Relaxed structures: TiSi

Films of TiSi with (010) faces were cut to different thicknesses. Each has the bulk's composition, and bare surfaces. The in-plane lattice was held at the bulk's, and all atoms relaxed.

The (010) surface of TiSi (Pnma), 3.6 Å film, relaxed in PBEsol (Quantum ESPRESSO):
8
Lattice="4.9631 0 0 0 6.4515 0 0 0 14.813" pbc="T T F"
Si 0.518 2.994 6.358
Si 1.964 6.22 6.358
Ti 3.07 2.092 6.703
Ti 4.374 5.318 6.703
Ti 0.589 1.134 8.11
Ti 1.893 4.36 8.11
Si 2.999 0.232 8.455
Si 4.446 3.457 8.455

The (010) surface of TiSi (Pnma), 5.4 Å film, relaxed in PBEsol (Quantum ESPRESSO):
12
Lattice="4.9631 0 0 0 6.4515 0 0 0 16.6261" pbc="T T F"
Si 0.595 2.958 6.384
Si 1.886 6.184 6.384
Ti 3.067 2.095 6.658
Ti 4.377 5.32 6.658
Si 3.142 0.259 8.313
Ti 0.589 1.118 8.313
Si 4.302 3.484 8.313
Ti 1.893 4.344 8.313
Ti 3.067 2.095 9.968
Ti 4.377 5.32 9.968
Si 0.595 2.958 10.242
Si 1.886 6.184 10.242

The (010) surface of TiSi (Pnma), 7.3 Å film, relaxed in PBEsol (Quantum ESPRESSO):
16
Lattice="4.9631 0 0 0 6.4515 0 0 0 18.4391" pbc="T T F"
Si 0.536 2.991 6.404
Si 1.946 6.217 6.404
Ti 3.036 2.126 6.671
Ti 4.409 5.352 6.671
Si 3.202 0.289 8.338
Ti 0.632 1.152 8.258
Si 4.242 3.515 8.338
Ti 1.849 4.377 8.258
Si 0.721 2.937 10.101
Si 1.761 6.162 10.101
Ti 3.114 2.074 10.181
Ti 4.331 5.3 10.181
Ti 0.554 1.099 11.768
Ti 1.927 4.325 11.768
Si 3.017 0.235 12.035
Si 4.427 3.461 12.035
